Relaxed structures: Rb2AgVSe4

In Rb2AgVSe4, one V atom in 4 was replaced by Sn, Hf or W. All runs used one cell of 32 atoms, in which the atoms and the lattice relaxed.

Rb2AgVSe4 (Fddd), relaxed in r2SCAN+D3(BJ)-ATM:
{"group": "Fddd", "origin": 2, "cell": {"a": 5.981, "b": 13.708, "c": 23.753}, "sites": [["Ag", "8b", 0.125, 0.125, 0.625], ["Rb", "16g", 0.125, 0.125, 0.307], ["Se", "32h", 0.084, 0.275, 0.4325], ["V", "8a", 0.125, 0.125, 0.125]]}

Rb2AgVSe4 (started in Fddd), relaxed in HSEsol:
{"group": "P-1", "cell": {"a": 5.945, "b": 7.474, "c": 12.219, "alpha": 84.46, "beta": 75.93, "gamma": 66.64}, "sites": [["Ag", "2i", 0.1252, 0.7499, 0.7497], ["Rb", "2i", 0.1932, 0.25, 0.6134], ["Rb", "2i", 0.4432, 0.75, 0.1136], ["Se", "2i", 0.1258, 0.4476, 0.1362], ["Se", "2i", 0.2099, 0.052, 0.3636], ["Se", "2i", 0.2621, 0.9474, 0.8637], ["Se", "2i", 0.4266, 0.448, 0.3636], ["V", "2i", 0.375, 0.25, 0.2499]]}

Rb2AgVSe4 (started in Fddd), relaxed in HSE06:
{"group": "P-1", "cell": {"a": 6.057, "b": 7.647, "c": 12.516, "alpha": 84.51, "beta": 76.01, "gamma": 66.72}, "sites": [["Ag", "2i", 0.1251, 0.7499, 0.7498], ["Rb", "2i", 0.1939, 0.25, 0.612], ["Rb", "2i", 0.4438, 0.75, 0.1122], ["Se", "2i", 0.129, 0.4443, 0.1385], ["Se", "2i", 0.212, 0.0554, 0.3614], ["Se", "2i", 0.2676, 0.9443, 0.8614], ["Se", "2i", 0.4267, 0.4446, 0.3614], ["V", "2i", 0.375, 0.25, 0.25]]}

Sn substituting for V in Rb2AgVSe4 (Fddd), 1 in 4, relaxed in r2SCAN:
32
Lattice="-3.0603 -6.8995 0.0002 -9.2136 6.9137 -0.002 3.0667 -0.0024 -12.0806" pbc="T T T"
Ag -6.139 0.007 -12.076
V 3.062 -0.004 -12.067
Se -1.277 -5.547 -10.714
Se -1.799 -1.357 -10.739
Se -4.329 1.373 -10.743
Se -4.874 5.547 -10.72
Rb -4.595 -3.448 -10.448
Rb -7.683 3.464 -10.391
Rb -9.206 0.009 -7.656
Rb -3.07 0.005 -7.703
Se 0.093 -1.958 -7.498
Se -6.235 1.971 -7.503
Se -3.333 -4.787 -7.422
Se -5.865 -2.106 -7.425
V -4.6 -3.446 -6.048
Ag -1.659 -3.403 -6.03
Ag -4.481 3.412 -6.033
Sn -7.678 3.461 -6.048
Se -3.391 -2.043 -4.681
Se -2.749 2.052 -4.683
Se -9.164 2.04 -4.559
Se -6.19 4.881 -4.559
Rb -6.223 0.04 -4.409
Rb 0.084 -0.031 -4.394
Rb -4.596 -3.447 -1.663
Rb -7.677 3.459 -1.664
Se -7.412 -1.358 -1.352
Se -1.269 -1.358 -1.355
Se -4.856 1.36 -1.38
Se -11.008 1.384 -1.329
V -6.131 0.008 -0.015
Ag -3.068 0.004 -0.011

Sn substituting for V in Rb2AgVSe4 (Fddd), 1 in 4, relaxed in PBEsol:
32
Lattice="-2.996 -6.7656 -0.001 -9.0284 6.7832 0.0001 3.0052 -0.0058 -11.8749" pbc="T T T"
V 3.001 -0.009 -11.867
Se -1.266 -5.416 -10.516
Se -1.742 -1.358 -10.533
Se -4.269 1.365 -10.53
Se -4.754 5.417 -10.515
Rb -4.504 -3.38 -10.268
Rb -7.527 3.397 -10.224
Rb -3.005 0.003 -7.563
Rb -9.017 0.011 -7.517
Se 0.065 -1.895 -7.409
Se -6.077 1.909 -7.412
Se -3.246 -4.726 -7.318
Se -5.76 -2.033 -7.318
V -4.503 -3.38 -5.944
Ag -1.607 -3.363 -5.926
Sn -7.521 3.396 -5.942
Ag -4.403 3.37 -5.925
Se -3.286 -1.99 -4.579
Se -2.725 1.995 -4.58
Se -8.99 1.954 -4.439
Se -6.051 4.832 -4.436
Rb 0.044 -0.05 -4.33
Rb -6.053 0.059 -4.341
Rb -4.503 -3.379 -1.637
Rb -7.526 3.394 -1.618
Se -1.27 -1.361 -1.354
Se -7.282 -1.346 -1.362
Se -4.737 1.369 -1.37
Se -10.762 1.377 -1.344
Ag -9.019 0.012 -0.001
V -6.009 0.012 -0.013
Ag -3.007 0.006 -0.01

Sn substituting for V in Rb2AgVSe4 (Fddd), 1 in 4, relaxed in r2SCAN+D3(BJ)-ATM:
32
Lattice="-3.049 -6.7997 0.0001 -9.1603 6.8051 -0.0025 3.0499 -0.0002 -11.9129" pbc="T T T"
Ag -6.106 0.002 -11.906
V 3.045 -0.002 -11.896
Se -1.785 -1.356 -10.573
Se -4.31 1.369 -10.575
Se -1.283 -5.45 -10.542
Se -4.839 5.446 -10.546
Rb -4.568 -3.404 -10.309
Rb -7.644 3.411 -10.26
Rb -3.055 0.003 -7.591
Rb -9.159 0.004 -7.541
Se 0.085 -1.908 -7.42
Se -6.199 1.92 -7.431
Se -3.31 -4.737 -7.336
Se -5.842 -2.063 -7.344
V -4.578 -3.398 -5.963
Sn -7.636 3.406 -5.966
Ag -4.461 3.356 -5.953
Ag -1.647 -3.353 -5.944
Se -3.373 -1.998 -4.593
Se -2.739 2.001 -4.597
Se -9.113 1.986 -4.468
Se -6.155 4.823 -4.472
Rb -6.182 0.04 -4.358
Rb 0.074 -0.035 -4.339
Rb -4.577 -3.401 -1.633
Rb -7.631 3.405 -1.627
Se -7.377 -1.358 -1.356
Se -1.265 -1.356 -1.357
Se -4.826 1.353 -1.387
Se -10.947 1.372 -1.328
V -6.098 0.005 -0.018
Ag -3.051 0.003 -0.013

Sn substituting for V in Rb2AgVSe4 (Fddd), 1 in 4, relaxed in HSE06:
32
Lattice="-3.1045 -6.9981 -0.0003 -9.2651 6.9762 -0.0153 3.077 0.0118 -12.1683" pbc="T T T"
V -0.033 -6.982 -12.152
Ag -6.198 -0.008 -12.156
Se -4.349 1.363 -10.852
Se -1.309 -5.632 -10.817
Se -1.846 -1.357 -10.833
Se -4.935 5.639 -10.819
Rb -4.643 -3.523 -10.535
Rb -7.73 3.478 -10.455
Rb -3.111 0.004 -7.776
Rb -9.295 0.002 -7.733
Se -3.372 -4.817 -7.469
Se -5.921 -2.193 -7.48
Se 0.09 -1.995 -7.533
Se -6.31 1.978 -7.529
V -4.654 -3.502 -6.111
Ag -1.692 -3.408 -6.087
Ag -4.516 3.407 -6.097
Sn -7.727 3.5 -6.095
Se -3.484 -2.091 -4.752
Se -2.725 2.086 -4.758
Se -9.236 2.126 -4.605
Se -6.235 4.919 -4.635
Rb -6.368 -0.017 -4.435
Rb 0.149 0.002 -4.406
Rb -4.627 -3.499 -1.691
Rb -7.7 3.504 -1.704
Se -1.245 -1.346 -1.351
Se -4.925 1.298 -1.397
Se -7.456 -1.402 -1.327
Se -11.108 1.346 -1.322
V -6.182 -0.026 -0.019
Ag -3.091 -0.013 -0.011

Hf substituting for V in Rb2AgVSe4 (Fddd), 1 in 4, relaxed in r2SCAN:
32
Lattice="-3.0474 -6.9757 -0.0005 -9.0865 6.9517 0.0054 3.0385 0.0029 -12.1678" pbc="T T T"
V -0.012 -6.957 -12.144
Ag -6.062 -0.007 -12.122
Se -1.295 -5.609 -10.784
Se -1.762 -1.385 -10.835
Se -4.256 1.377 -10.833
Se -4.795 5.582 -10.794
Rb -4.533 -3.508 -10.513
Rb -7.601 3.495 -10.448
Rb -3.028 -0.015 -7.782
Rb -9.095 -0.025 -7.74
Se -3.271 -4.832 -7.46
Se -5.828 -2.174 -7.467
Se 0.106 -1.952 -7.499
Se -6.182 1.95 -7.52
V -4.555 -3.504 -6.096
Ag -1.573 -3.421 -6.086
Ag -4.489 3.395 -6.102
Hf -7.576 3.467 -6.077
Se -3.35 -2.104 -4.726
Se -2.722 2.062 -4.743
Se -9.027 2.039 -4.621
Se -6.111 4.888 -4.628
Rb -6.196 -0.064 -4.404
Rb 0.152 0.056 -4.378
Rb -4.579 -3.506 -1.691
Rb -7.577 3.47 -1.686
Se -1.241 -1.331 -1.378
Se -4.803 1.327 -1.41
Se -7.351 -1.399 -1.328
Se -10.87 1.395 -1.278
V -6.061 -0.018 -0.02
Ag -3.033 -0.003 -0.012

Hf substituting for V in Rb2AgVSe4 (Fddd), 1 in 4, relaxed in PBEsol:
32
Lattice="-2.9848 -6.8377 -0.0009 -8.9237 6.8246 0.0045 2.9809 0.0001 -11.9739" pbc="T T T"
V -0.008 -6.827 -11.952
Ag -5.952 -0.006 -11.936
Se -1.284 -5.476 -10.596
Se -1.713 -1.38 -10.639
Se -4.205 1.376 -10.639
Se -4.692 5.453 -10.602
Rb -4.45 -3.437 -10.346
Rb -7.46 3.428 -10.288
Rb -2.975 -0.009 -7.657
Rb -8.926 -0.014 -7.614
Se -3.196 -4.765 -7.361
Se -5.73 -2.095 -7.369
Se 0.083 -1.893 -7.404
Se -6.043 1.896 -7.42
V -4.467 -3.43 -5.998
Ag -1.544 -3.364 -5.994
Ag -4.404 3.348 -6.004
Hf -7.437 3.408 -5.982
Se -3.257 -2.034 -4.632
Se -2.699 2.007 -4.643
Se -8.882 1.98 -4.528
Se -5.981 4.83 -4.534
Rb -6.053 -0.039 -4.335
Rb 0.116 0.035 -4.311
Rb -4.484 -3.429 -1.665
Rb -7.438 3.408 -1.653
Se -1.243 -1.338 -1.371
Se -4.693 1.334 -1.402
Se -7.233 -1.39 -1.332
Se -10.65 1.392 -1.289
V -5.95 -0.012 -0.019
Ag -2.977 -0.001 -0.01

Hf substituting for V in Rb2AgVSe4 (Fddd), 1 in 4, relaxed in r2SCAN+D3(BJ)-ATM:
32
Lattice="-3.0293 -6.8653 -0.002 -9.051 6.8498 0.0045 3.0226 -0.0008 -12.0018" pbc="T T T"
V -0.011 -6.856 -11.979
Ag -6.038 -0.007 -11.96
Se -1.755 -1.38 -10.67
Se -4.245 1.377 -10.67
Se -1.293 -5.511 -10.618
Se -4.775 5.475 -10.627
Rb -4.511 -3.455 -10.378
Rb -7.575 3.445 -10.32
Rb -3.016 -0.011 -7.673
Rb -9.055 -0.019 -7.63
Se -3.254 -4.773 -7.377
Se -5.798 -2.118 -7.389
Se 0.103 -1.906 -7.421
Se -6.156 1.91 -7.446
V -4.533 -3.446 -6.012
Ag -1.564 -3.368 -5.999
Ag -4.472 3.347 -6.021
Hf -7.545 3.419 -5.996
Se -2.722 2.015 -4.654
Se -3.326 -2.051 -4.637
Se -8.991 1.994 -4.534
Se -6.084 4.837 -4.545
Rb -6.147 -0.048 -4.355
Rb 0.126 0.043 -4.324
Rb -4.558 -3.45 -1.659
Rb -7.541 3.424 -1.648
Se -1.242 -1.336 -1.378
Se -4.776 1.331 -1.414
Se -7.322 -1.389 -1.334
Se -10.822 1.394 -1.283
V -6.034 -0.011 -0.023
Ag -3.02 -0.002 -0.018

Hf substituting for V in Rb2AgVSe4 (Fddd), 1 in 4, relaxed in HSE06:
32
Lattice="-3.0912 -7.0505 -0.0011 -9.1328 6.9896 -0.0096 3.0453 0.018 -12.2889" pbc="T T T"
V -0.052 -7.013 -12.264
Ag -6.122 -0.03 -12.241
Se -1.809 -1.384 -10.962
Se -4.277 1.362 -10.981
Se -1.332 -5.666 -10.927
Se -4.858 5.656 -10.92
Rb -4.574 -3.579 -10.638
Rb -7.645 3.491 -10.557
Rb -9.19 -0.028 -7.862
Rb -3.069 -0.01 -7.897
Se -5.89 -2.256 -7.553
Se 0.095 -1.984 -7.567
Se -6.234 1.958 -7.576
Se -3.311 -4.845 -7.522
V -4.607 -3.54 -6.177
Ag -4.522 3.399 -6.163
Ag -1.605 -3.423 -6.141
Hf -7.63 3.489 -6.147
Se -3.438 -2.125 -4.822
Se -2.697 2.114 -4.816
Se -9.093 2.096 -4.669
Se -6.159 4.905 -4.702
Rb -6.332 -0.116 -4.427
Rb 0.194 0.085 -4.391
Rb -4.59 -3.528 -1.717
Rb -7.595 3.494 -1.714
Se -1.216 -1.328 -1.37
Se -4.872 1.256 -1.435
Se -7.393 -1.452 -1.308
Se -10.965 1.347 -1.282
V -6.109 -0.059 -0.029
Ag -3.055 -0.022 -0.018

W substituting for V in Rb2AgVSe4 (Fddd), 1 in 4, spin-polarized, relaxed in r2SCAN:
32
Lattice="-3.0435 -6.9651 0.0026 -9.0745 6.9411 -0.0014 3.0307 0.01 -12.0843" pbc="T T T"
V -3.031 0.015 -12.065
Ag 0.001 -0.003 -12.049
Se -1.247 -5.577 -10.742
Se -1.783 -1.378 -10.717
Se -4.311 1.366 -10.703
Se -4.779 5.577 -10.732
Rb -7.559 3.449 -10.544
Rb -4.554 -3.477 -10.311
Rb -9.09 -0.013 -7.769
Rb -3.028 -0.007 -7.661
Se 0.183 -2.145 -7.472
Se -6.242 2.129 -7.463
Se -3.285 -4.974 -7.371
Se -5.816 -1.994 -7.364
Ag -1.49 -3.605 -6.06
W -7.566 3.468 -6.065
Ag -4.568 3.599 -6.065
V -4.552 -3.488 -6.022
Se -3.177 -2.149 -4.659
Se -8.778 2.014 -4.669
Se -2.887 2.13 -4.67
Se -6.351 4.932 -4.68
Rb -0.266 -0.015 -4.371
Rb -5.788 0.009 -4.344
Rb -4.579 -3.504 -1.708
Rb -7.534 3.483 -1.595
Se -7.299 -1.34 -1.388
Se -10.868 1.301 -1.418
Se -1.278 -1.406 -1.333
Se -4.789 1.407 -1.289
Ag -9.089 -0.015 -0.013
V -9.073 6.925 -0.017

W substituting for V in Rb2AgVSe4 (Fddd), 1 in 4, spin-polarized, relaxed in PBEsol:
32
Lattice="-2.9519 -6.8635 0.0008 -8.8453 6.8591 -0.0008 2.9493 0.0025 -11.8653" pbc="T T T"
V -2.949 0.007 -11.856
Ag 0.001 -0.003 -11.852
Se -1.241 -5.482 -10.508
Se -1.702 -1.378 -10.494
Se -4.211 1.376 -10.49
Se -4.641 5.481 -10.506
Rb -7.368 3.421 -10.341
Rb -4.428 -3.425 -10.236
Rb -8.847 -0.004 -7.621
Rb -2.95 0 -7.56
Se -3.191 -4.844 -7.283
Se 0.163 -2.051 -7.346
Se -5.663 -2.014 -7.278
Se -6.063 2.048 -7.343
Ag -1.482 -3.476 -5.938
V -4.427 -3.431 -5.922
W -7.373 3.43 -5.943
Ag -4.419 3.477 -5.937
Se -3.142 -2.08 -4.553
Se -2.759 2.078 -4.556
Se -6.108 4.866 -4.551
Se -8.638 1.996 -4.55
Rb -5.779 0.002 -4.265
Rb -0.119 -0.001 -4.281
Rb -4.434 -3.438 -1.598
Rb -7.361 3.433 -1.552
Se -7.139 -1.361 -1.378
Se -1.259 -1.393 -1.357
Se -10.55 1.35 -1.396
Se -4.642 1.395 -1.335
Ag -8.847 -0.002 -0.009
V -8.844 6.851 -0.01

W substituting for V in Rb2AgVSe4 (Fddd), 1 in 4, spin-polarized, relaxed in r2SCAN+D3(BJ)-ATM:
32
Lattice="-3.0285 -6.8662 0.0029 -9.0294 6.8424 -0.0018 3.0156 0.0105 -11.9054" pbc="T T T"
V -3.014 0.012 -11.886
Ag 0.003 -0.002 -11.867
Se -1.244 -5.476 -10.563
Se -4.751 5.484 -10.551
Se -1.767 -1.378 -10.537
Se -4.292 1.362 -10.522
Rb -7.512 3.394 -10.382
Rb -4.538 -3.419 -10.184
Rb -9.049 -0.012 -7.638
Rb -3.013 -0.007 -7.537
Se 0.183 -2.093 -7.379
Se -6.21 2.074 -7.365
Se -3.265 -4.915 -7.296
Se -5.798 -1.949 -7.285
Ag -1.484 -3.553 -5.975
W -7.529 3.418 -5.969
Ag -4.548 3.548 -5.973
V -4.531 -3.436 -5.942
Se -3.161 -2.098 -4.578
Se -8.747 1.969 -4.573
Se -2.871 2.084 -4.585
Se -6.314 4.879 -4.581
Rb -5.784 0.008 -4.288
Rb -0.243 -0.012 -4.319
Rb -4.544 -3.447 -1.667
Rb -7.506 3.426 -1.566
Se -7.266 -1.343 -1.387
Se -10.806 1.299 -1.42
Se -1.274 -1.403 -1.334
Se -4.76 1.402 -1.29
Ag -9.042 -0.017 -0.014
V -9.027 6.828 -0.018

W substituting for V in Rb2AgVSe4 (Fddd), 1 in 4, spin-polarized, relaxed in HSEsol:
32
Lattice="-3.0071 -6.8772 0.0069 -8.9731 6.8566 -0.0065 2.9954 0.0169 -11.9038" pbc="T T T"
V -2.997 0.028 -11.882
Ag 0.001 0.003 -11.868
Se -1.223 -5.5 -10.575
Se -4.728 5.515 -10.573
Se -1.77 -1.35 -10.55
Se -4.262 1.363 -10.539
Rb -7.467 3.405 -10.408
Rb -4.5 -3.425 -10.142
Rb -8.99 -0.006 -7.658
Rb -2.998 0.002 -7.538
Se 0.176 -2.121 -7.381
Se -6.166 2.107 -7.372
Se -3.246 -4.921 -7.257
Se -5.756 -1.945 -7.248
Ag -1.465 -3.559 -5.966
W -7.482 3.429 -5.985
Ag -4.529 3.562 -5.972
V -4.501 -3.437 -5.93
Se -3.132 -2.112 -4.581
Se -8.675 1.986 -4.597
Se -2.863 2.107 -4.594
Se -6.29 4.888 -4.61
Rb -5.699 0.016 -4.277
Rb -0.296 -0.019 -4.306
Rb -4.526 -3.457 -1.681
Rb -7.438 3.448 -1.569
Se -7.206 -1.316 -1.374
Se -10.752 1.28 -1.41
Se -1.259 -1.399 -1.311
Se -4.736 1.399 -1.265
Ag -8.984 -0.011 -0.018
V -8.971 6.837 -0.023

W substituting for V in Rb2AgVSe4 (Fddd), 1 in 4, spin-polarized, relaxed in HSE06:
32
Lattice="-3.0618 -7.0484 0.0075 -9.1402 7.0291 -0.0079 3.05 0.018 -12.2089" pbc="T T T"
V -3.055 0.036 -12.189
Ag -0.002 0.004 -12.173
Se -1.229 -5.666 -10.87
Se -1.826 -1.355 -10.85
Se -4.832 5.674 -10.876
Se -4.329 1.378 -10.84
Rb -7.618 3.499 -10.687
Rb -4.576 -3.519 -10.357
Rb -9.152 -0.007 -7.882
Rb -3.055 0.004 -7.746
Se 0.187 -2.204 -7.547
Se -6.295 2.203 -7.549
Se -3.325 -5.025 -7.401
Se -5.833 -2.018 -7.397
W -7.621 3.52 -6.151
Ag -1.499 -3.654 -6.111
V -4.583 -3.527 -6.069
Ag -4.604 3.659 -6.129
Se -8.804 2.063 -4.755
Se -6.43 4.991 -4.774
Se -3.201 -2.199 -4.708
Se -2.912 2.182 -4.733
Rb -5.759 0.019 -4.37
Rb -0.34 -0.018 -4.399
Rb -4.627 -3.55 -1.75
Rb -7.562 3.544 -1.61
Se -7.322 -1.312 -1.389
Se -10.972 1.287 -1.417
Se -1.268 -1.412 -1.316
Se -4.837 1.418 -1.268
Ag -9.151 -0.01 -0.02
V -9.139 7.005 -0.024
